Relaxed structures: Fe4Ni

Hydrostatic pressure was applied to Fe4Ni. The atoms and the lattice relaxed at each pressure.

Fe4Ni (R-3m), spin-polarized, unstable to distortion according to a learned potential, relaxed in PBE:
{"group": "R-3m", "cell": {"a": 2.531, "c": 31.719}, "sites": [["Fe", "6c", 0, 0, 0.2007], ["Fe", "6c", 0, 0, 0.3981], ["Ni", "3a", 0, 0, 0]]}

Fe4Ni (R-3m), at 4.5 GPa, spin-polarized, relaxed in PBE:
{"group": "R-3m", "cell": {"a": 2.463, "c": 30.528}, "sites": [["Fe", "6c", 0, 0, 0.1982], ["Fe", "6c", 0, 0, 0.4007], ["Ni", "3a", 0, 0, 0]]}

Fe4Ni (R-3m), at 6 GPa, spin-polarized, relaxed in PBE:
{"group": "R-3m", "cell": {"a": 2.454, "c": 30.428}, "sites": [["Fe", "6c", 0, 0, 0.1983], ["Fe", "6c", 0, 0, 0.4008], ["Ni", "3a", 0, 0, 0]]}

Fe4Ni (R-3m), at 6 GPa, spin-polarized, relaxed in r2SCAN (doubtful):
{"group": "R-3m", "cell": {"a": 2.527, "c": 30.938}, "sites": [["Fe", "6c", 0, 0, 0.2006], ["Fe", "6c", 0, 0, 0.3981], ["Ni", "3a", 0, 0, 0]]}
